CrCoFe6Pt2Ni6 (Cm)

This crystal was derived from MnFe3PtNi3 (Cm; itself made from NiFe by substitution) by replacing 50% of the Mn by Co in an ordered pattern, then replacing Mn by Cr.

Method
PBEsol: plane-wave DFT, gave the structure
HISS: hybrid DFT, at the PBEsol geometry
PET-OMat-S: machine-learned potential, relaxed for itself

Computing times, on virtual CPUs of a shared AMD EPYC server
Method | k-points | One run
PBEsol | 7×7×7 | 5.4 min on 6 CPUs
r2SCAN | 7×7×7 | 1.8 min on 12 CPUs
HISS | 7×7×7 | 11 min on 16 CPUs
PET-OMat-S | n/a | under 1 s on 1 CPU
One run is the wall time to compute the 16-atom cell from scratch, at fixed geometry with those k-points, plus any analysis of its bands, orbitals and charges, which differs between methods.

HISS tends to make a metal's bands too wide and its moments too large, so a GGA is often nearer to measurement. HISS is a doubly range-separated hybrid on PBE, with exact exchange only at middle range. The spins were started parallel, and another order may lie lower.

Properties
Property | Method and value
Formation energy (eV/atom) | PET-OMat-S gives −0.040
Spin moment per atom (μB) | HISS gives 1.57
Volume per atom (Å³) | PET-OMat-S gives 11.96
Bulk modulus (GPa) | PET-OMat-S gives 169

The hybrid HSE06 in a DFT program has no result, as its electronic state failed the program's own checks.

Stability
At 0 K, PET-OMat-S finds no imaginary vibration in a supercell of 64 atoms.

Structure
The crystal is monoclinic (Cm). Its primitive cell in POSCAR format:
CrCoFe6Pt2Ni6
1.0
-5.0395 0 0
2.5198 -2.9434 -4.118
-2.5198 -5.8549 4.1161
Co Cr Fe Ni Pt
1 1 6 6 2
Direct
0.9973 0.9942 0.9997
0.9962 0.4938 0.5014
0.995 0.2506 0.7493
0.9912 0.7497 0.2489
0.5064 0.2506 0.7493
0.5096 0.7497 0.2489
0.5043 0.5084 0.4999
0.5044 0.0081 0.9992
0.2481 0.75 0.7514
0.2479 0.249 0.2503
0.7505 0.75 0.7514
0.7508 0.249 0.2503
0.7493 0.9992 0.5005
0.7516 0.5021 0.999
0.2485 0.4977 0.0008
0.249 0.9978 0.4998